Trigonal ScAlO3 from first principles

This crystal was derived from LaMnO3 (R-3c) by replacing La by Sc, then replacing Mn by Al.

Structure relaxed by PBE in a DFT program. Also run on that structure: the hybrid HSEsol. Relaxed separately: the machine-learned potential MACE-MPA-0 and r2SCAN.

Computing times, on virtual CPUs of a shared Intel Xeon (Granite Rapids) server
Method | k-points | One run
PBE | 7×7×7 | 47 s on 1 CPU
r2SCAN | 7×7×7 | 29 s on 1 CPU
HSEsol | 4×4×4 | 4 min on 1 CPU
MACE-MPA-0 | n/a | under 1 s on 1 CPU
One run is the wall time to compute the 10-atom cell from scratch, at fixed geometry with those k-points, plus any analysis of its bands, orbitals and charges, which differs between methods.

A machine-learned potential finds that this structure, once disturbed, distorts and gains at least 27 meV per atom.

The crystal is trigonal (R-3c). Its primitive cell in extended XYZ format, in Å:
10
Lattice="2.5804 1.4898 4.2037 -2.5804 1.4898 4.2037 0 -2.9796 4.2037" pbc="T T T"
O -1.017 1.218 5.255
O 1.563 0.272 5.255
O -0.546 -1.49 5.255
O 1.017 -1.218 7.357
O 0.546 1.49 7.357
O -1.563 -0.272 7.357
Al 0 0 6.306
Al 0 0 0
Sc 0 0 9.458
Sc 0 0 3.153

Sc has 3 O at 2.03 Å; Al has 6 O at 1.90 Å.

Property | PBE | HSEsol | MACE-MPA-0 | r2SCAN
Band gap (eV) | 3.96 | 5.69 | n/a | 4.51
Formation energy (eV/atom) | −3.148 | n/a | n/a | −3.484
Volume per atom (Å³) | 9.70 | n/a | 9.65 | 9.42
Harmonic-mean electron mass (m_e) | 2.124 | n/a | n/a | 2.243
Harmonic-mean hole mass (m_e) | 0.93 | n/a | n/a | 0.93

In PBE the gap is direct; the valence edge is mainly O p; the conduction edge is mainly Sc d.

At 0 K, MACE-MPA-0 finds it unstable against strain.